Sb2GaN2As (P3m1)

This crystal was modelled from In2GaN2As (P3m1; itself made from InN by substitution) by replacing In by Sb.

We optimised the atoms and lattice with plane-wave r2SCAN in our DFT code, keeping the symmetry. For comparison we relaxed it with the hybrid HSE06 (our DFT code) and PBEsol (our DFT code).

Computing times, on virtual CPUs of a shared AMD EPYC server
Method | k-points | One run
r2SCAN (our DFT code) | 12×12×4 | 61 s on 1 CPU
r2SCAN (VASP) | 12×12×4 | not given
PBEsol (our DFT code) | 12×12×4 | 33 s on 1 CPU
SCAN (VASP) | 12×12×4 | not given
MS-B86bl (VASP) | 12×12×4 | not given
HSEsol (our DFT code) | 11×11×4 | 62 s on 6 CPUs
HSE06 (our DFT code) | 11×11×4 | 70 s on 6 CPUs
One run is the wall time to compute the 6-atom cell from scratch, at fixed geometry with those k-points, plus any analysis of its bands, orbitals and charges, which differs between methods.

The cell's proportions changed by 24% as it relaxed. A machine-learned potential finds that this structure, once disturbed, distorts and gains at least 112 meV per atom. Spin-orbit coupling is left out of the properties listed below, though the crystal holds Sb.

Property | Method and value
Band gap (eV) | r2SCAN gives 0.39, HSE06 gives 0.72, PBEsol gives 0.25
Formation energy (eV/atom) | r2SCAN gives 0.391, HSE06 gives 0.486, PBEsol gives 0.345
Volume per atom (Å³) | r2SCAN gives 18.90, HSE06 gives 18.68, PBEsol gives 18.64
Bulk modulus (GPa) | HSE06 gives 83, PBEsol gives 80

In r2SCAN the gap is indirect; the valence edge is mainly N p; the conduction edge is mainly Ga s and As s.

At 0 K, r2SCAN finds no imaginary vibration at the zone centre, though the machine-learned potential PET-OMat-S finds it unstable, with imaginary vibration in a supercell of 24 atoms (down to 195i cm⁻¹). In r2SCAN it is unstable against its elements.

data_Sb2GaN2As
_symmetry_space_group_name_H-M 'P3m1'
_symmetry_Int_Tables_number 156
_cell_length_a 4.033
_cell_length_b 4.033
_cell_length_c 8.054
_cell_angle_alpha 90
_cell_angle_beta 90
_cell_angle_gamma 120
loop_
_atom_site_label
_atom_site_fract_x
_atom_site_fract_y
_atom_site_fract_z
N1 0.6667 0.3333 0.3838
N2 0.3333 0.6667 0.0884
Ga1 0.6667 0.3333 0.6288
As1 0 0 0.7328
Sb1 0 0 0.0611
Sb2 0.3333 0.6667 0.3551